Crystal record: HfZr3Ru4Sb4 (P-43m)

This crystal was built from HfRuSb (F-43m) by replacing 75% of the Hf by Zr in an ordered pattern.

Structure relaxed by r2SCAN in our DFT code. Relaxed separately: PBEsol (our DFT code), the machine-learned potential PET-MAD-S 1.6 and LDA (VASP).

Computing times, on virtual CPUs of a shared AMD EPYC server
Method | k-points | One run
r2SCAN (our DFT code) | 5×5×5 | 59 s on 1 CPU
PBEsol (our DFT code) | 5×5×5 | 31 s on 1 CPU
LDA (VASP) | 5×5×5 | not given
r2SCAN+SOC (our DFT code) | 5×5×5 | 84 s on 2 CPUs
PET-MAD-S 1.6 | n/a | under 1 s on 1 CPU
One run is the wall time to compute the 12-atom cell from scratch, at fixed geometry with those k-points, plus any analysis of its bands, orbitals and charges, which differs between methods.

The density of states is a broadened average over interpolated bands, and can be 20% or more from the value at the Fermi level itself.

Property | r2SCAN | PBEsol | PET-MAD-S 1.6 | LDA
Formation energy (eV/atom) | −0.650 | −0.552 | −0.636 | −0.569
Volume per atom (Å³) | 20.91 | 20.49 | 21.02 | 20.15
Bulk modulus (GPa) | n/a | 152 | 118 | n/a
Density of states within 0.4 eV of E_F (states/eV per atom) | 1.05 | 1.08 | n/a | 1.07
Shear modulus (GPa) | n/a | 51 | 34 | n/a
Debye temperature from elasticity (K) | n/a | 290 | 240 | n/a

It has no band gap in r2SCAN, and the states at the Fermi level are mainly Ru d, Zr d and Sb p.

At 0 K, r2SCAN finds no imaginary vibration at the zone centre.

The crystal is cubic (P-43m). Its primitive cell in POSCAR format:
HfZr3Ru4Sb4
1.0
6.3073 0 0
0 -6.3073 0
0 0 -6.3073
Ru Sb Zr Hf
4 4 3 1
Direct
0.7489 0.2489 0.2511
0.7489 0.7511 0.7489
0.2511 0.2489 0.7489
0.2511 0.7511 0.2511
0.5 0.5 0.5
0.5 0 0
0 0.5 0
0 0 0.5
0 0 0
0 0.5 0.5
0.5 0.5 0
0.5 0 0.5